Computed properties of Pb3Hg2Se5 (R-3m)

Pb3Hg2Se5 was derived from Pb3Cd2Se5 (R-3m; itself made from PbSe by substitution) by replacing Cd by Hg.

Structure relaxed by r2SCAN in the program VASP. Relaxed separately: PBEsol (VASP) and the machine-learned potential MACE-MPA-0.

Computing times, on virtual CPUs of a shared Intel Xeon server
Method | k-points | One run
r2SCAN (VASP) | 9×9×9 | 3.3 min on 12 CPUs
PBEsol (VASP) | 9×9×9 | 2.5 min on 6 CPUs
mBEEF (VASP) | 9×9×9 | 5.5 min on 8 CPUs
LAK (VASP) | 9×9×9 | 8.6 min on 6 CPUs
MACE-MPA-0 | n/a | under 1 s on 1 CPU
One run is the wall time to compute the 10-atom cell from scratch, at fixed geometry with those k-points, plus any analysis of its bands, orbitals and charges, which differs between methods.

A machine-learned potential finds that this structure, once disturbed, distorts and gains at least 52 meV per atom. The density of states is a broadened average over interpolated bands, and can be 20% or more from the value at the Fermi level itself.

The crystal is trigonal, R-3m (No. 166, hexagonal axes), with a = 4.255 Å, c = 51.664 Å. Its sites are Se 6c (0, 0, 0.2020), 6c (0, 0, 0.3944), 3a (0, 0, 0); Hg 6c (0, 0, 0.3031); Pb 6c (0, 0, 0.0956), 3b (0, 0, 1/2).

Method | Formation energy (eV/atom) | Volume per atom (Å³) | Density of states at E_F (states/eV per atom)
r2SCAN | −0.442 | 27.01 | 0.05
PBEsol | −0.357 | 26.03 | 0.11
MACE-MPA-0 | −0.357 | 27.73 | n/a

It has no band gap in r2SCAN, and the states at the Fermi level are mainly Se p.

At 0 K, MACE-MPA-0 finds it unstable against strain.